Magnetic moments of Hf2CoGeSi3 (Cmcm)

The starting structure is that of Hf2CuSi4 (Cmcm), with Cu replaced by Co, and the Si on one of its sites replaced by Ge.

VASP relaxed the atoms and the lattice in PBE, with PBE PAW potentials (Si, Co, Ge_d, Hf_pv), a 520 eV cutoff, Gaussian smearing of 0.1 eV and 7×7×7 k-points along the computed cell's own vectors. The spins are collinear and spin–orbit coupling is left out, so no moment has an orbital part. An atom's moment is the part within a sphere round it, so the atoms' moments needn't add up to the cell's.

Computing times, on virtual CPUs of a shared server
Method | k-points | Work | Runs | Total CPU time
PBE (VASP) | 7×7×7 | 1 cell of 14 atoms, relaxed | 5 | 6.5 h
A total includes any relaxation, mostly from another method's geometry, and further runs for band edges, spin states, other properties or references, whose cells and meshes can differ.

The PBE formation energy is against the pure elements, each relaxed by the same method, and has no fitted corrections. In a test on known compounds, such values lay typically 0.05 eV per atom from measured enthalpies, and over 0.18 in one case of ten. It doesn't show whether the crystal is stable against other compounds.

Net spin moment of the 14-atom cell: PBE gives 0.00 μB
Formation energy: PBE gives −0.586 eV/atom
Volume: PBE gives 15.83 Å³ per atom

In PBE the state given has no atom with a moment of 0.1 μB or more, and no gap or one of under 0.1 eV. Its spins started with sizes of 2.5 μB on Co. The crystal was first relaxed from a start with parallel spins, and two other patterns of signs were then tried at that geometry. Both ended with much the same moments as the first. An order that wasn't tried may lie lower. The relaxation kept the symmetry of the atoms and their starting spins. Any distortions of under 0.02 Å were then averaged out.

The crystal is orthorhombic, Cmcm (No. 63), with a = 3.717 Å, b = 32.213 Å, c = 3.702 Å. These and the sites are of the conventional cell, and the computed one has 14 atoms.

Element | Site | Position | Spin moment in PBE (μB)
Si | 4c | 0, 0.5247, 1/4 | 0.00
Si | 4c | 0, 0.1142, 1/4 | 0.00
Si | 4c | 0, 0.2089, 3/4 | 0.00
Co | 4c | 0, 0.2502, 1/4 | 0.00
Ge | 4c | 0, 0.3859, 1/4 | 0.00
Hf | 4c | 0, 0.0470, 3/4 | 0.00
Hf | 4c | 0, 0.6808, 1/4 | 0.00